Relaxed structures: CsRbNa2S2

In CsRbNa2S2, every Cs atom was replaced by Li or K. Each began in the structure of CsRbNa2S2, and the atoms and the lattice relaxed within its symmetry.

CsRbNa2S2 (P4mm), relaxed in SOGGA11 (VASP):
{"group": "P4mm", "cell": {"a": 4.979, "c": 8.617}, "sites": [["Cs", "1a", 0, 0, 0.9734], ["Na", "2c", 0, 0.5, 0.6434], ["Rb", "1b", 0.5, 0.5, 0.3344], ["S", "1a", 0, 0, 0.4526], ["S", "1b", 0.5, 0.5, 0.8255]]}

CsRbNa2S2 (P4mm), relaxed in MS2 (GPAW):
{"group": "P4mm", "cell": {"a": 4.738, "c": 7.74}, "sites": [["Cs", "1a", 0, 0, 0.9981], ["Na", "2c", 0, 0.5, 0.6441], ["Rb", "1b", 0.5, 0.5, 0.2996], ["S", "1a", 0, 0, 0.4459], ["S", "1b", 0.5, 0.5, 0.8407]]}

CsRbNa2S2 (P4mm), relaxed in M06-SX (VASP):
{"group": "P4mm", "cell": {"a": 4.78, "c": 7.733}, "sites": [["Cs", "1a", 0, 0, 0.9988], ["Na", "2c", 0, 0.5, 0.6442], ["Rb", "1b", 0.5, 0.5, 0.2983], ["S", "1a", 0, 0, 0.4471], ["S", "1b", 0.5, 0.5, 0.84]]}

LiRbNa2S2 (P4mm), unstable to distortion according to a learned potential, relaxed in PBEsol (Quantum ESPRESSO):
{"group": "P4mm", "cell": {"a": 4.61, "c": 6.926}, "sites": [["Li", "1a", 0, 0, 0.0531], ["Na", "2c", 0, 0.5, 0.6439], ["Rb", "1b", 0.5, 0.5, 0.2876], ["S", "1a", 0, 0, 0.3948], ["S", "1b", 0.5, 0.5, 0.8493]]}

LiRbNa2S2 (P4mm), unstable to distortion according to a learned potential, relaxed in r2SCAN (VASP):
{"group": "P4mm", "cell": {"a": 4.661, "c": 6.919}, "sites": [["Li", "1a", 0, 0, 0.0558], ["Na", "2c", 0, 0.5, 0.6436], ["Rb", "1b", 0.5, 0.5, 0.2888], ["S", "1a", 0, 0, 0.397], ["S", "1b", 0.5, 0.5, 0.8437]]}

LiRbNa2S2 (P4mm), unstable to distortion according to a learned potential, relaxed in LDA (ABINIT):
{"group": "P4mm", "cell": {"a": 4.519, "c": 6.825}, "sites": [["Li", "1a", 0, 0, 0.0496], ["Na", "2c", 0, 0.5, 0.6435], ["Rb", "1b", 0.5, 0.5, 0.2896], ["S", "1a", 0, 0, 0.3953], ["S", "1b", 0.5, 0.5, 0.8511]]}

LiRbNa2S2 (P4mm), unstable to distortion according to a learned potential, relaxed in SOGGA11 (VASP):
{"group": "P4mm", "cell": {"a": 5.047, "c": 7.032}, "sites": [["Li", "1a", 0, 0, 0.0887], ["Na", "2c", 0, 0.5, 0.6452], ["Rb", "1b", 0.5, 0.5, 0.2748], ["S", "1a", 0, 0, 0.3952], ["S", "1b", 0.5, 0.5, 0.8234]]}

LiRbNa2S2 (P4mm), unstable to distortion according to a learned potential, relaxed in MS2 (GPAW):
{"group": "P4mm", "cell": {"a": 4.662, "c": 6.916}, "sites": [["Li", "1a", 0, 0, 0.0566], ["Na", "2c", 0, 0.5, 0.6441], ["Rb", "1b", 0.5, 0.5, 0.2885], ["S", "1a", 0, 0, 0.3962], ["S", "1b", 0.5, 0.5, 0.8432]]}

LiRbNa2S2 (P4mm), unstable to distortion according to a learned potential, relaxed in WC (SIESTA):
{"group": "P4mm", "cell": {"a": 4.601, "c": 7.009}, "sites": [["Li", "1a", 0, 0, 0.0466], ["Na", "2c", 0, 0.5, 0.6443], ["Rb", "1b", 0.5, 0.5, 0.2879], ["S", "1a", 0, 0, 0.3964], ["S", "1b", 0.5, 0.5, 0.8531]]}

KRbNa2S2 (P4mm), relaxed in PBEsol (Quantum ESPRESSO):
{"group": "P4mm", "cell": {"a": 4.596, "c": 7.467}, "sites": [["K", "1a", 0, 0, 0.9991], ["Na", "2c", 0, 0.5, 0.6456], ["Rb", "1b", 0.5, 0.5, 0.2921], ["S", "1a", 0, 0, 0.4314], ["S", "1b", 0.5, 0.5, 0.8589]]}

KRbNa2S2 (P4mm), relaxed in LDA (ABINIT):
{"group": "P4mm", "cell": {"a": 4.505, "c": 7.334}, "sites": [["K", "1a", 0, 0, 0.9987], ["Na", "2c", 0, 0.5, 0.6458], ["Rb", "1b", 0.5, 0.5, 0.2923], ["S", "1a", 0, 0, 0.4305], ["S", "1b", 0.5, 0.5, 0.8596]]}

KRbNa2S2 (P4mm), relaxed in SOGGA11 (VASP):
{"group": "P4mm", "cell": {"a": 4.915, "c": 7.785}, "sites": [["K", "1a", 0, 0, 0.9805], ["Na", "2c", 0, 0.5, 0.6467], ["Rb", "1b", 0.5, 0.5, 0.3005], ["S", "1a", 0, 0, 0.4412], ["S", "1b", 0.5, 0.5, 0.8569]]}

KRbNa2S2 (P4mm), relaxed in MS2 (GPAW):
{"group": "P4mm", "cell": {"a": 4.624, "c": 7.48}, "sites": [["K", "1a", 0, 0, 0.9967], ["Na", "2c", 0, 0.5, 0.6459], ["Rb", "1b", 0.5, 0.5, 0.2934], ["S", "1a", 0, 0, 0.4348], ["S", "1b", 0.5, 0.5, 0.8559]]}

KRbNa2S2 (P4mm), relaxed in WC (SIESTA):
{"group": "P4mm", "cell": {"a": 4.62, "c": 7.508}, "sites": [["K", "1a", 0, 0, 0.9984], ["Na", "2c", 0, 0.5, 0.6458], ["Rb", "1b", 0.5, 0.5, 0.2925], ["S", "1a", 0, 0, 0.4305], ["S", "1b", 0.5, 0.5, 0.8595]]}
